Monoclinic Sn2Pb6Se5Te3 from first principles

Sn2Pb6Se5Te3 was modelled from Sn2Ge6Se5Te3 (Pm; itself made from GeSe by substitution) by replacing Ge by Pb.

Method
Structure relaxed by rVV10 in our DFT code. Also run on that structure: the hybrid HSE06@PBE (GPAW) and r2SCAN+rVV10 (our DFT code).

Computing times, on virtual CPUs of a shared Intel Xeon (Granite Rapids) server
Method | k-points | One run
rVV10 (our DFT code) | 3×7×2 | 2.6 min on 4 CPUs
r2SCAN+rVV10 (our DFT code) | 3×7×2 | 2.2 min on 2 CPUs
HSE06@PBE (GPAW) | 2×4×1 | not given
One run is the wall time to compute the 16-atom cell from scratch, at fixed geometry with those k-points, plus any analysis of its bands, orbitals and charges, which differs between methods.

An atom moved by 1.1 Å as the cell relaxed, so its bonds may not be those that it was built with. Spin-orbit coupling is left out of the properties listed below, though the crystal holds Pb and Te. The geometry comes from the rVV10 functional, which tends to make lattice constants too large, by up to about 3%.

Structure
The crystal is monoclinic (Pm). Its primitive cell in POSCAR format:
Sn2Pb6Se5Te3
1.0
9.0034 0 0.0111
0 4.481 0
0.0219 0 12.7199
Pb Se Sn Te
6 5 2 3
Direct
0.1115 0.5 0.1296
0.3609 0 0.3811
0.6338 0.5 0.1176
0.8627 0 0.8717
0.8831 0 0.3736
0.6118 0.5 0.63
0.8897 0 0.6254
0.6282 0.5 0.8744
0.8783 0 0.1249
0.3813 0 0.6302
0.127 0.5 0.3807
0.3824 0 0.8663
0.1093 0.5 0.6198
0.1353 0.5 0.8735
0.3771 0 0.1248
0.6275 0.5 0.3764

Properties
Band gap (eV): rVV10 gives 0.23, HSE06@PBE gives 0.61, r2SCAN+rVV10 gives 0.48
Formation energy (eV/atom): rVV10 gives −0.474
Volume per atom (Å³): rVV10 gives 32.07

The rVV10 gap is so narrow that the bands may be crossed or inverted.